Relaxed structures: YScZnIn

Films of YScZnIn with (110) faces were cut to different thicknesses. Each has the bulk's composition, and bare surfaces. The in-plane lattice was held at the bulk's, and all atoms relaxed.

YScZnIn (F-43m), relaxed in r2SCAN+rVV10:
{"group": "F-43m", "cell": {"a": 7.097}, "sites": [["In", "4d", 0.25, 0.25, 0.75], ["Sc", "4b", 0, 0, 0.5], ["Y", "4a", 0, 0, 0], ["Zn", "4c", 0.25, 0.25, 0.25]]}

The (110) surface of YScZnIn (F-43m), 5.0 Å film, relaxed in r2SCAN:
8
Lattice="7.1269 0 0 0 5.0395 0 0 0 15.4924" pbc="T T F"
Y 3.579 2.52 6.121
In 1.457 0 6.292
Zn 5.665 0 6.68
Sc 7.116 2.52 6.946
Sc 3.553 0 8.547
Zn 2.102 2.52 8.812
In 5.021 2.52 9.2
Y 0.015 0 9.372

The (110) surface of YScZnIn (F-43m), 5.0 Å film, relaxed in PBEsol:
8
Lattice="7.0497 0 0 0 4.9849 0 0 0 15.4924" pbc="T T F"
Y 3.546 2.492 6.174
In 1.49 0 6.355
Zn 5.561 0 6.748
Sc 7.027 2.492 6.865
Sc 3.503 0 8.627
Zn 2.036 2.492 8.744
In 5.015 2.492 9.137
Y 0.021 0 9.318

The (110) surface of YScZnIn (F-43m), 5.0 Å film, relaxed in r2SCAN+rVV10:
8
Lattice="7.0971 0 0 0 5.0184 0 0 0 15.4924" pbc="T T F"
Y 3.568 2.509 6.116
In 1.455 0 6.306
Zn 5.638 0 6.688
Sc 7.082 2.509 6.94
Sc 3.533 0 8.552
Zn 2.089 2.509 8.805
In 5.003 2.509 9.187
Y 0.02 0 9.376

The (110) surface of YScZnIn (F-43m), 7.5 Å film, relaxed in r2SCAN:
12
Lattice="7.1269 0 0 0 5.0395 0 0 0 17.9849" pbc="T T F"
In 1.705 0 6.318
Y 3.574 2.52 6.401
Zn 5.394 0 6.605
Sc 0.003 2.52 6.598
Y 0.04 0 8.992
Sc 3.542 0 8.992
Zn 1.859 2.52 8.992
In 5.279 2.52 8.992
Zn 5.394 0 11.38
Sc 0.003 2.52 11.387
Y 3.574 2.52 11.584
In 1.705 0 11.667

The (110) surface of YScZnIn (F-43m), 7.5 Å film, relaxed in PBEsol:
12
Lattice="7.0497 0 0 0 4.9849 0 0 0 17.9849" pbc="T T F"
In 1.7 0 6.358
Y 3.54 2.492 6.433
Zn 5.32 0 6.65
Sc 0.006 2.492 6.634
Y 0.039 0 8.992
Sc 3.494 0 8.992
Zn 1.842 2.492 8.992
In 5.217 2.492 8.992
Zn 5.32 0 11.335
Sc 0.006 2.492 11.351
In 1.7 0 11.627
Y 3.54 2.492 11.552

The (110) surface of YScZnIn (F-43m), 7.5 Å film, relaxed in r2SCAN+rVV10:
12
Lattice="7.0971 0 0 0 5.0184 0 0 0 17.9849" pbc="T T F"
In 1.7 0 6.328
Y 3.562 2.509 6.394
Zn 5.368 0 6.622
Sc 0.003 2.509 6.603
Y 0.041 0 8.992
Sc 3.522 0 8.992
Zn 1.858 2.509 8.992
In 5.25 2.509 8.992
Zn 5.368 0 11.363
Sc 0.003 2.509 11.382
Y 3.562 2.509 11.591
In 1.7 0 11.657

The (110) surface of YScZnIn (F-43m), 10.0 Å film, relaxed in r2SCAN:
16
Lattice="7.1269 0 0 0 5.0395 0 0 0 20.4773" pbc="T T F"
In 1.654 0 6.243
Y 3.531 2.52 6.414
Sc 0.026 2.52 6.508
Zn 5.417 0 6.624
Y 0.045 0 9.035
Sc 3.549 0 8.963
Zn 1.796 2.52 8.995
In 5.362 2.52 8.955
Y 3.608 2.52 11.443
In 1.799 0 11.523
Zn 5.36 0 11.483
Sc 7.112 2.52 11.514
Zn 1.854 2.52 13.853
Sc 3.59 0 13.969
Y 7.094 0 14.064
In 5.217 2.52 14.234

The (110) surface of YScZnIn (F-43m), 10.0 Å film, relaxed in PBEsol:
16
Lattice="7.0497 0 0 0 4.9849 0 0 0 20.4773" pbc="T T F"
In 1.66 0 6.306
Y 3.502 2.492 6.46
Sc 0.029 2.492 6.557
Zn 5.335 0 6.683
Y 0.04 0 9.042
Sc 3.506 0 8.991
Zn 1.78 2.492 9.004
In 5.297 2.492 8.971
Y 3.565 2.492 11.435
In 1.772 0 11.507
Zn 5.304 0 11.474
Sc 7.031 2.492 11.486
Zn 1.81 2.492 13.794
Sc 3.554 0 13.921
Y 7.027 0 14.017
In 5.185 2.492 14.172

The (110) surface of YScZnIn (F-43m), 10.0 Å film, relaxed in r2SCAN+rVV10:
16
Lattice="7.0971 0 0 0 5.0184 0 0 0 20.4773" pbc="T T F"
In 1.647 0 6.284
Y 3.523 2.509 6.408
Sc 0.02 2.509 6.504
Zn 5.4 0 6.646
In 5.341 2.509 8.945
Sc 3.532 0 8.969
Zn 1.786 2.509 8.981
Y 0.042 0 9.056
Y 3.59 2.509 11.422
In 1.793 0 11.532
Zn 5.335 0 11.496
Sc 7.081 2.509 11.508
Zn 1.851 2.509 13.831
Sc 3.569 0 13.973
Y 7.071 0 14.069
In 5.195 2.509 14.193
